Relaxed structures: Cd4Zn3S5Te2

Biaxial strain was applied to Cd4Zn3S5Te2 in the (0001) plane. Positive strain is tensile. Indices refer to the conventional cell of the ordered crystal (R3m). The atoms and the rest of the lattice relaxed, so that the only stress is the imposed one.

Cd4Zn3S5Te2 (R3m), relaxed in r2SCAN+rVV10:
{"group": "R3m", "cell": {"a": 4.094, "c": 72.074}, "sites": [["Cd", "3a", 0, 0, 0.1419], ["Cd", "3a", 0, 0, 0.4277], ["Cd", "3a", 0, 0, 0.714], ["Cd", "3a", 0, 0, 0.8663], ["S", "3a", 0, 0, 0.3166], ["S", "3a", 0, 0, 0.4627], ["S", "3a", 0, 0, 0.6088], ["S", "3a", 0, 0, 0.7486], ["S", "3a", 0, 0, 0.9011], ["Te", "3a", 0, 0, 0.0284], ["Te", "3a", 0, 0, 0.1806], ["Zn", "3a", 0, 0, 0.2844], ["Zn", "3a", 0, 0, 0.5766], ["Zn", "3a", 0, 0, 0.9921]]}

Cd4Zn3S5Te2 (R3m), relaxed in HISS:
{"group": "R3m", "cell": {"a": 4.111, "c": 72.027}, "sites": [["Cd", "3a", 0, 0, 0.1342], ["Cd", "3a", 0, 0, 0.2858], ["Cd", "3a", 0, 0, 0.5723], ["Cd", "3a", 0, 0, 0.8583], ["S", "3a", 0, 0, 0.0994], ["S", "3a", 0, 0, 0.2512], ["S", "3a", 0, 0, 0.3913], ["S", "3a", 0, 0, 0.5373], ["S", "3a", 0, 0, 0.6832], ["Te", "3a", 0, 0, 0.8195], ["Te", "3a", 0, 0, 0.971], ["Zn", "3a", 0, 0, 0.0075], ["Zn", "3a", 0, 0, 0.4236], ["Zn", "3a", 0, 0, 0.7155]]}

Cd4Zn3S5Te2 (R3m), relaxed in HSE06:
{"group": "R3m", "cell": {"a": 4.136, "c": 72.412}, "sites": [["Cd", "3a", 0, 0, 0.1417], ["Cd", "3a", 0, 0, 0.4277], ["Cd", "3a", 0, 0, 0.7142], ["Cd", "3a", 0, 0, 0.8658], ["S", "3a", 0, 0, 0.3169], ["S", "3a", 0, 0, 0.4627], ["S", "3a", 0, 0, 0.6087], ["S", "3a", 0, 0, 0.7489], ["S", "3a", 0, 0, 0.9006], ["Te", "3a", 0, 0, 0.029], ["Te", "3a", 0, 0, 0.1805], ["Zn", "3a", 0, 0, 0.2845], ["Zn", "3a", 0, 0, 0.5764], ["Zn", "3a", 0, 0, 0.9925]]}

Cd4Zn3S5Te2 (R3m), -1% biaxial strain in the (0001) plane, relaxed in r2SCAN:
{"group": "R3m", "cell": {"a": 4.078, "c": 72.83}, "sites": [["Cd", "3a", 0, 0, 0.1336], ["Cd", "3a", 0, 0, 0.2859], ["Cd", "3a", 0, 0, 0.5721], ["Cd", "3a", 0, 0, 0.8579], ["S", "3a", 0, 0, 0.0991], ["S", "3a", 0, 0, 0.2515], ["S", "3a", 0, 0, 0.3913], ["S", "3a", 0, 0, 0.5374], ["S", "3a", 0, 0, 0.6835], ["Te", "3a", 0, 0, 0.8195], ["Te", "3a", 0, 0, 0.9717], ["Zn", "3a", 0, 0, 0.0078], ["Zn", "3a", 0, 0, 0.4233], ["Zn", "3a", 0, 0, 0.7155]]}

Cd4Zn3S5Te2 (R3m), -1% biaxial strain in the (0001) plane, relaxed in PBEsol:
{"group": "R3m", "cell": {"a": 4.039, "c": 72.324}, "sites": [["Cd", "3a", 0, 0, 0.1421], ["Cd", "3a", 0, 0, 0.4279], ["Cd", "3a", 0, 0, 0.7143], ["Cd", "3a", 0, 0, 0.8665], ["S", "3a", 0, 0, 0.3165], ["S", "3a", 0, 0, 0.4626], ["S", "3a", 0, 0, 0.6087], ["S", "3a", 0, 0, 0.7485], ["S", "3a", 0, 0, 0.9009], ["Te", "3a", 0, 0, 0.0283], ["Te", "3a", 0, 0, 0.1804], ["Zn", "3a", 0, 0, 0.2844], ["Zn", "3a", 0, 0, 0.5766], ["Zn", "3a", 0, 0, 0.9921]]}

Cd4Zn3S5Te2 (R3m), -1% biaxial strain in the (0001) plane, relaxed in r2SCAN+rVV10:
{"group": "R3m", "cell": {"a": 4.053, "c": 72.612}, "sites": [["Cd", "3a", 0, 0, 0.1334], ["Cd", "3a", 0, 0, 0.2858], ["Cd", "3a", 0, 0, 0.5721], ["Cd", "3a", 0, 0, 0.8578], ["S", "3a", 0, 0, 0.099], ["S", "3a", 0, 0, 0.2516], ["S", "3a", 0, 0, 0.3913], ["S", "3a", 0, 0, 0.5374], ["S", "3a", 0, 0, 0.6835], ["Te", "3a", 0, 0, 0.8195], ["Te", "3a", 0, 0, 0.9718], ["Zn", "3a", 0, 0, 0.0079], ["Zn", "3a", 0, 0, 0.4233], ["Zn", "3a", 0, 0, 0.7156]]}

Cd4Zn3S5Te2 (R3m), -1% biaxial strain in the (0001) plane, relaxed in HISS:
{"group": "R3m", "cell": {"a": 4.069, "c": 72.507}, "sites": [["Cd", "3a", 0, 0, 0.142], ["Cd", "3a", 0, 0, 0.4278], ["Cd", "3a", 0, 0, 0.7143], ["Cd", "3a", 0, 0, 0.866], ["S", "3a", 0, 0, 0.3167], ["S", "3a", 0, 0, 0.4626], ["S", "3a", 0, 0, 0.6086], ["S", "3a", 0, 0, 0.7487], ["S", "3a", 0, 0, 0.9006], ["Te", "3a", 0, 0, 0.0287], ["Te", "3a", 0, 0, 0.1804], ["Zn", "3a", 0, 0, 0.2846], ["Zn", "3a", 0, 0, 0.5765], ["Zn", "3a", 0, 0, 0.9926]]}

Cd4Zn3S5Te2 (R3m), -1% biaxial strain in the (0001) plane, relaxed in HSE06:
{"group": "R3m", "cell": {"a": 4.095, "c": 72.877}, "sites": [["Cd", "3a", 0, 0, 0.134], ["Cd", "3a", 0, 0, 0.2857], ["Cd", "3a", 0, 0, 0.5722], ["Cd", "3a", 0, 0, 0.8581], ["S", "3a", 0, 0, 0.0995], ["S", "3a", 0, 0, 0.2513], ["S", "3a", 0, 0, 0.3914], ["S", "3a", 0, 0, 0.5374], ["S", "3a", 0, 0, 0.6833], ["Te", "3a", 0, 0, 0.8196], ["Te", "3a", 0, 0, 0.9712], ["Zn", "3a", 0, 0, 0.0074], ["Zn", "3a", 0, 0, 0.4235], ["Zn", "3a", 0, 0, 0.7154]]}

Cd4Zn3S5Te2 (R3m), -0.5% biaxial strain in the (0001) plane, relaxed in r2SCAN:
{"group": "R3m", "cell": {"a": 4.099, "c": 72.568}, "sites": [["Cd", "3a", 0, 0, 0.1337], ["Cd", "3a", 0, 0, 0.2859], ["Cd", "3a", 0, 0, 0.5722], ["Cd", "3a", 0, 0, 0.858], ["S", "3a", 0, 0, 0.099], ["S", "3a", 0, 0, 0.2514], ["S", "3a", 0, 0, 0.3912], ["S", "3a", 0, 0, 0.5374], ["S", "3a", 0, 0, 0.6834], ["Te", "3a", 0, 0, 0.8194], ["Te", "3a", 0, 0, 0.9716], ["Zn", "3a", 0, 0, 0.0077], ["Zn", "3a", 0, 0, 0.4233], ["Zn", "3a", 0, 0, 0.7155]]}

Cd4Zn3S5Te2 (R3m), -0.5% biaxial strain in the (0001) plane, relaxed in PBEsol:
{"group": "R3m", "cell": {"a": 4.06, "c": 72.06}, "sites": [["Cd", "3a", 0, 0, 0.142], ["Cd", "3a", 0, 0, 0.4278], ["Cd", "3a", 0, 0, 0.7143], ["Cd", "3a", 0, 0, 0.8664], ["S", "3a", 0, 0, 0.3166], ["S", "3a", 0, 0, 0.4627], ["S", "3a", 0, 0, 0.6087], ["S", "3a", 0, 0, 0.7486], ["S", "3a", 0, 0, 0.9009], ["Te", "3a", 0, 0, 0.0285], ["Te", "3a", 0, 0, 0.1805], ["Zn", "3a", 0, 0, 0.2844], ["Zn", "3a", 0, 0, 0.5765], ["Zn", "3a", 0, 0, 0.9921]]}

Cd4Zn3S5Te2 (R3m), -0.5% biaxial strain in the (0001) plane, relaxed in r2SCAN+rVV10:
{"group": "R3m", "cell": {"a": 4.074, "c": 72.349}, "sites": [["Cd", "3a", 0, 0, 0.1421], ["Cd", "3a", 0, 0, 0.4278], ["Cd", "3a", 0, 0, 0.7141], ["Cd", "3a", 0, 0, 0.8664], ["S", "3a", 0, 0, 0.3165], ["S", "3a", 0, 0, 0.4626], ["S", "3a", 0, 0, 0.6088], ["S", "3a", 0, 0, 0.7485], ["S", "3a", 0, 0, 0.9011], ["Te", "3a", 0, 0, 0.0283], ["Te", "3a", 0, 0, 0.1806], ["Zn", "3a", 0, 0, 0.2844], ["Zn", "3a", 0, 0, 0.5767], ["Zn", "3a", 0, 0, 0.9921]]}

Cd4Zn3S5Te2 (R3m), -0.5% biaxial strain in the (0001) plane, relaxed in HISS:
{"group": "R3m", "cell": {"a": 4.09, "c": 72.27}, "sites": [["Cd", "3a", 0, 0, 0.1341], ["Cd", "3a", 0, 0, 0.2858], ["Cd", "3a", 0, 0, 0.5722], ["Cd", "3a", 0, 0, 0.8582], ["S", "3a", 0, 0, 0.0994], ["S", "3a", 0, 0, 0.2513], ["S", "3a", 0, 0, 0.3913], ["S", "3a", 0, 0, 0.5373], ["S", "3a", 0, 0, 0.6833], ["Te", "3a", 0, 0, 0.8195], ["Te", "3a", 0, 0, 0.9711], ["Zn", "3a", 0, 0, 0.0075], ["Zn", "3a", 0, 0, 0.4235], ["Zn", "3a", 0, 0, 0.7155]]}

Cd4Zn3S5Te2 (R3m), -0.5% biaxial strain in the (0001) plane, relaxed in HSE06:
{"group": "R3m", "cell": {"a": 4.116, "c": 72.642}, "sites": [["Cd", "3a", 0, 0, 0.1341], ["Cd", "3a", 0, 0, 0.2858], ["Cd", "3a", 0, 0, 0.5722], ["Cd", "3a", 0, 0, 0.8582], ["S", "3a", 0, 0, 0.0994], ["S", "3a", 0, 0, 0.2512], ["S", "3a", 0, 0, 0.3913], ["S", "3a", 0, 0, 0.5373], ["S", "3a", 0, 0, 0.6832], ["Te", "3a", 0, 0, 0.8196], ["Te", "3a", 0, 0, 0.9711], ["Zn", "3a", 0, 0, 0.0074], ["Zn", "3a", 0, 0, 0.4236], ["Zn", "3a", 0, 0, 0.7155]]}

Cd4Zn3S5Te2 (R3m), +0.5% biaxial strain in the (0001) plane, relaxed in r2SCAN:
{"group": "R3m", "cell": {"a": 4.14, "c": 72.062}, "sites": [["Cd", "3a", 0, 0, 0.1339], ["Cd", "3a", 0, 0, 0.286], ["Cd", "3a", 0, 0, 0.5724], ["Cd", "3a", 0, 0, 0.8583], ["S", "3a", 0, 0, 0.099], ["S", "3a", 0, 0, 0.2512], ["S", "3a", 0, 0, 0.3911], ["S", "3a", 0, 0, 0.5373], ["S", "3a", 0, 0, 0.6833], ["Te", "3a", 0, 0, 0.8193], ["Te", "3a", 0, 0, 0.9713], ["Zn", "3a", 0, 0, 0.0078], ["Zn", "3a", 0, 0, 0.4235], ["Zn", "3a", 0, 0, 0.7156]]}

Cd4Zn3S5Te2 (R3m), +0.5% biaxial strain in the (0001) plane, relaxed in PBEsol:
{"group": "R3m", "cell": {"a": 4.1, "c": 71.545}, "sites": [["Cd", "3a", 0, 0, 0.1339], ["Cd", "3a", 0, 0, 0.2859], ["Cd", "3a", 0, 0, 0.5724], ["Cd", "3a", 0, 0, 0.8583], ["S", "3a", 0, 0, 0.099], ["S", "3a", 0, 0, 0.2511], ["S", "3a", 0, 0, 0.3911], ["S", "3a", 0, 0, 0.5372], ["S", "3a", 0, 0, 0.6832], ["Te", "3a", 0, 0, 0.8194], ["Te", "3a", 0, 0, 0.9713], ["Zn", "3a", 0, 0, 0.0079], ["Zn", "3a", 0, 0, 0.4236], ["Zn", "3a", 0, 0, 0.7157]]}

Cd4Zn3S5Te2 (R3m), +0.5% biaxial strain in the (0001) plane, relaxed in r2SCAN+rVV10:
{"group": "R3m", "cell": {"a": 4.114, "c": 71.811}, "sites": [["Cd", "3a", 0, 0, 0.1418], ["Cd", "3a", 0, 0, 0.4276], ["Cd", "3a", 0, 0, 0.714], ["Cd", "3a", 0, 0, 0.8662], ["S", "3a", 0, 0, 0.3167], ["S", "3a", 0, 0, 0.4627], ["S", "3a", 0, 0, 0.6089], ["S", "3a", 0, 0, 0.7488], ["S", "3a", 0, 0, 0.9011], ["Te", "3a", 0, 0, 0.0286], ["Te", "3a", 0, 0, 0.1806], ["Zn", "3a", 0, 0, 0.2844], ["Zn", "3a", 0, 0, 0.5765], ["Zn", "3a", 0, 0, 0.9922]]}

Cd4Zn3S5Te2 (R3m), +0.5% biaxial strain in the (0001) plane, relaxed in HISS:
{"group": "R3m", "cell": {"a": 4.131, "c": 71.785}, "sites": [["Cd", "3a", 0, 0, 0.1343], ["Cd", "3a", 0, 0, 0.2859], ["Cd", "3a", 0, 0, 0.5724], ["Cd", "3a", 0, 0, 0.8584], ["S", "3a", 0, 0, 0.0994], ["S", "3a", 0, 0, 0.2511], ["S", "3a", 0, 0, 0.3912], ["S", "3a", 0, 0, 0.5372], ["S", "3a", 0, 0, 0.6831], ["Te", "3a", 0, 0, 0.8194], ["Te", "3a", 0, 0, 0.9709], ["Zn", "3a", 0, 0, 0.0075], ["Zn", "3a", 0, 0, 0.4236], ["Zn", "3a", 0, 0, 0.7155]]}

Cd4Zn3S5Te2 (R3m), +0.5% biaxial strain in the (0001) plane, relaxed in HSE06:
{"group": "R3m", "cell": {"a": 4.158, "c": 72.16}, "sites": [["Cd", "3a", 0, 0, 0.1343], ["Cd", "3a", 0, 0, 0.2859], ["Cd", "3a", 0, 0, 0.5724], ["Cd", "3a", 0, 0, 0.8584], ["S", "3a", 0, 0, 0.0994], ["S", "3a", 0, 0, 0.251], ["S", "3a", 0, 0, 0.3912], ["S", "3a", 0, 0, 0.5372], ["S", "3a", 0, 0, 0.6831], ["Te", "3a", 0, 0, 0.8195], ["Te", "3a", 0, 0, 0.9709], ["Zn", "3a", 0, 0, 0.0075], ["Zn", "3a", 0, 0, 0.4237], ["Zn", "3a", 0, 0, 0.7156]]}

Cd4Zn3S5Te2 (R3m), +1% biaxial strain in the (0001) plane, relaxed in r2SCAN:
{"group": "R3m", "cell": {"a": 4.16, "c": 71.814}, "sites": [["Cd", "3a", 0, 0, 0.1341], ["Cd", "3a", 0, 0, 0.2861], ["Cd", "3a", 0, 0, 0.5725], ["Cd", "3a", 0, 0, 0.8584], ["S", "3a", 0, 0, 0.099], ["S", "3a", 0, 0, 0.2511], ["S", "3a", 0, 0, 0.3911], ["S", "3a", 0, 0, 0.5372], ["S", "3a", 0, 0, 0.6832], ["Te", "3a", 0, 0, 0.8193], ["Te", "3a", 0, 0, 0.9712], ["Zn", "3a", 0, 0, 0.0078], ["Zn", "3a", 0, 0, 0.4235], ["Zn", "3a", 0, 0, 0.7156]]}

Cd4Zn3S5Te2 (R3m), +1% biaxial strain in the (0001) plane, relaxed in PBEsol:
{"group": "R3m", "cell": {"a": 4.121, "c": 71.287}, "sites": [["Cd", "3a", 0, 0, 0.134], ["Cd", "3a", 0, 0, 0.2859], ["Cd", "3a", 0, 0, 0.5725], ["Cd", "3a", 0, 0, 0.8585], ["S", "3a", 0, 0, 0.099], ["S", "3a", 0, 0, 0.2511], ["S", "3a", 0, 0, 0.3911], ["S", "3a", 0, 0, 0.5372], ["S", "3a", 0, 0, 0.6831], ["Te", "3a", 0, 0, 0.8194], ["Te", "3a", 0, 0, 0.9711], ["Zn", "3a", 0, 0, 0.0078], ["Zn", "3a", 0, 0, 0.4236], ["Zn", "3a", 0, 0, 0.7157]]}

Cd4Zn3S5Te2 (R3m), +1% biaxial strain in the (0001) plane, relaxed in r2SCAN+rVV10:
{"group": "R3m", "cell": {"a": 4.135, "c": 71.553}, "sites": [["Cd", "3a", 0, 0, 0.1339], ["Cd", "3a", 0, 0, 0.2861], ["Cd", "3a", 0, 0, 0.5725], ["Cd", "3a", 0, 0, 0.8583], ["S", "3a", 0, 0, 0.0989], ["S", "3a", 0, 0, 0.2511], ["S", "3a", 0, 0, 0.3911], ["S", "3a", 0, 0, 0.5372], ["S", "3a", 0, 0, 0.6832], ["Te", "3a", 0, 0, 0.8193], ["Te", "3a", 0, 0, 0.9713], ["Zn", "3a", 0, 0, 0.0079], ["Zn", "3a", 0, 0, 0.4235], ["Zn", "3a", 0, 0, 0.7157]]}

Cd4Zn3S5Te2 (R3m), +1% biaxial strain in the (0001) plane, relaxed in HISS:
{"group": "R3m", "cell": {"a": 4.151, "c": 71.544}, "sites": [["Cd", "3a", 0, 0, 0.1415], ["Cd", "3a", 0, 0, 0.4275], ["Cd", "3a", 0, 0, 0.7141], ["Cd", "3a", 0, 0, 0.8656], ["S", "3a", 0, 0, 0.317], ["S", "3a", 0, 0, 0.4628], ["S", "3a", 0, 0, 0.6088], ["S", "3a", 0, 0, 0.749], ["S", "3a", 0, 0, 0.9007], ["Te", "3a", 0, 0, 0.0292], ["Te", "3a", 0, 0, 0.1806], ["Zn", "3a", 0, 0, 0.2844], ["Zn", "3a", 0, 0, 0.5763], ["Zn", "3a", 0, 0, 0.9925]]}

Cd4Zn3S5Te2 (R3m), +1% biaxial strain in the (0001) plane, relaxed in HSE06:
{"group": "R3m", "cell": {"a": 4.178, "c": 71.919}, "sites": [["Cd", "3a", 0, 0, 0.1345], ["Cd", "3a", 0, 0, 0.2859], ["Cd", "3a", 0, 0, 0.5725], ["Cd", "3a", 0, 0, 0.8585], ["S", "3a", 0, 0, 0.0994], ["S", "3a", 0, 0, 0.251], ["S", "3a", 0, 0, 0.3912], ["S", "3a", 0, 0, 0.5372], ["S", "3a", 0, 0, 0.683], ["Te", "3a", 0, 0, 0.8194], ["Te", "3a", 0, 0, 0.9707], ["Zn", "3a", 0, 0, 0.0075], ["Zn", "3a", 0, 0, 0.4237], ["Zn", "3a", 0, 0, 0.7156]]}

Cd4Zn3S5Te2 (R3m), +1% biaxial strain in the (0001) plane, other dimensions held, relaxed in r2SCAN:
{"group": "R3m", "cell": {"a": 4.16, "c": 72.315}, "sites": [["Cd", "3a", 0, 0, 0.134], ["Cd", "3a", 0, 0, 0.2861], ["Cd", "3a", 0, 0, 0.5724], ["Cd", "3a", 0, 0, 0.8583], ["S", "3a", 0, 0, 0.0991], ["S", "3a", 0, 0, 0.2512], ["S", "3a", 0, 0, 0.3912], ["S", "3a", 0, 0, 0.5373], ["S", "3a", 0, 0, 0.6833], ["Te", "3a", 0, 0, 0.8193], ["Te", "3a", 0, 0, 0.9712], ["Zn", "3a", 0, 0, 0.0077], ["Zn", "3a", 0, 0, 0.4234], ["Zn", "3a", 0, 0, 0.7156]]}

Cd4Zn3S5Te2 (R3m), +1% biaxial strain in the (0001) plane, other dimensions held, relaxed in PBEsol:
{"group": "R3m", "cell": {"a": 4.121, "c": 71.799}, "sites": [["Cd", "3a", 0, 0, 0.134], ["Cd", "3a", 0, 0, 0.2859], ["Cd", "3a", 0, 0, 0.5724], ["Cd", "3a", 0, 0, 0.8584], ["S", "3a", 0, 0, 0.0991], ["S", "3a", 0, 0, 0.2511], ["S", "3a", 0, 0, 0.3912], ["S", "3a", 0, 0, 0.5372], ["S", "3a", 0, 0, 0.6832], ["Te", "3a", 0, 0, 0.8194], ["Te", "3a", 0, 0, 0.9712], ["Zn", "3a", 0, 0, 0.0078], ["Zn", "3a", 0, 0, 0.4236], ["Zn", "3a", 0, 0, 0.7156]]}

Cd4Zn3S5Te2 (R3m), +1% biaxial strain in the (0001) plane, other dimensions held, relaxed in r2SCAN+rVV10:
{"group": "R3m", "cell": {"a": 4.135, "c": 72.08}, "sites": [["Cd", "3a", 0, 0, 0.1339], ["Cd", "3a", 0, 0, 0.286], ["Cd", "3a", 0, 0, 0.5724], ["Cd", "3a", 0, 0, 0.8583], ["S", "3a", 0, 0, 0.099], ["S", "3a", 0, 0, 0.2512], ["S", "3a", 0, 0, 0.3911], ["S", "3a", 0, 0, 0.5373], ["S", "3a", 0, 0, 0.6833], ["Te", "3a", 0, 0, 0.8194], ["Te", "3a", 0, 0, 0.9713], ["Zn", "3a", 0, 0, 0.0078], ["Zn", "3a", 0, 0, 0.4235], ["Zn", "3a", 0, 0, 0.7156]]}

Cd4Zn3S5Te2 (R3m), +1% biaxial strain in the (0001) plane, other dimensions held, relaxed in HISS:
{"group": "R3m", "cell": {"a": 4.151, "c": 72.019}, "sites": [["Cd", "3a", 0, 0, 0.1416], ["Cd", "3a", 0, 0, 0.4276], ["Cd", "3a", 0, 0, 0.7141], ["Cd", "3a", 0, 0, 0.8656], ["S", "3a", 0, 0, 0.3169], ["S", "3a", 0, 0, 0.4628], ["S", "3a", 0, 0, 0.6088], ["S", "3a", 0, 0, 0.7489], ["S", "3a", 0, 0, 0.9006], ["Te", "3a", 0, 0, 0.0292], ["Te", "3a", 0, 0, 0.1806], ["Zn", "3a", 0, 0, 0.2845], ["Zn", "3a", 0, 0, 0.5764], ["Zn", "3a", 0, 0, 0.9926]]}

Cd4Zn3S5Te2 (R3m), +1% biaxial strain in the (0001) plane, other dimensions held, relaxed in HSE06:
{"group": "R3m", "cell": {"a": 4.178, "c": 72.409}, "sites": [["Cd", "3a", 0, 0, 0.1344], ["Cd", "3a", 0, 0, 0.2859], ["Cd", "3a", 0, 0, 0.5724], ["Cd", "3a", 0, 0, 0.8584], ["S", "3a", 0, 0, 0.0995], ["S", "3a", 0, 0, 0.251], ["S", "3a", 0, 0, 0.3913], ["S", "3a", 0, 0, 0.5372], ["S", "3a", 0, 0, 0.6831], ["Te", "3a", 0, 0, 0.8194], ["Te", "3a", 0, 0, 0.9708], ["Zn", "3a", 0, 0, 0.0074], ["Zn", "3a", 0, 0, 0.4237], ["Zn", "3a", 0, 0, 0.7155]]}
